Computed properties of Hg3ZnSeSTe2 (Cm)

This crystal was derived from Hg3ZnSe2Te2 (Cm; itself made from HgTe by substitution) by replacing 50% of the Se by S in an ordered pattern.

The geometry is from PBEsol (our DFT code, 420 eV cutoff) under symmetry constraints. Values from the machine-learned potential PET-OMAD-S, r2SCAN (our DFT code) and LDA (VASP) follow a separate relaxation.

Computing times, on virtual CPUs of a shared Intel Xeon (Granite Rapids) server
Method | k-points | One run
PBEsol (our DFT code) | 6×6×3 | 2.8 min on 1 CPU
LDA (VASP) | 6×6×3 | not given
r2SCAN (our DFT code) | 6×6×3 | 1.8 min on 1 CPU
PET-OMAD-S | n/a | under 1 s on 1 CPU
One run is the wall time to compute the 8-atom cell from scratch, at fixed geometry with those k-points, plus any analysis of its bands, orbitals and charges, which differs between methods.

The formation energy's elemental references include the S8 molecule.

data_Hg3ZnSeSTe2
_symmetry_space_group_name_H-M 'Cm'
_symmetry_Int_Tables_number 8
_cell_length_a 14.481
_cell_length_b 4.311
_cell_length_c 7.509
_cell_angle_alpha 90
_cell_angle_beta 100.31
_cell_angle_gamma 90
loop_
_atom_site_label
_atom_site_fract_x
_atom_site_fract_y
_atom_site_fract_z
Zn1 0.238 0 0.7221
S1 0.695 0 0.5768
Se1 0.9428 0 0.3262
Te1 0.1875 0 0.0466
Te2 0.4214 0 0.7947
Hg1 0.992 0 0.0085
Hg2 0.5175 0 0.5037
Hg3 0.7557 0 0.2714

Zn has 2 S at 2.45 and 2 Te at 2.61 to 2.67 Å.

Property | PBEsol | PET-OMAD-S | r2SCAN | LDA
Formation energy (eV/atom) | −0.235 | −0.230 | n/a | −0.239
Volume per atom (Å³) | 28.83 | 28.86 | 29.58 | 28.10
Bulk modulus (GPa) | 49 | 48 | n/a | n/a
Shear modulus (GPa) | 16 | 15 | n/a | n/a
Debye temperature from elasticity (K) | 160 | 154 | n/a | n/a

It has no band gap in PBEsol.

At 0 K, PBEsol finds no imaginary vibration at the zone centre, though PET-OMAD-S finds a vibration that is very soft or unstable. Its PBEsol energy of mixing from Hg3ZnSe2Te2 and Hg3ZnS2Te2 in the Cm structure is +3 meV/atom.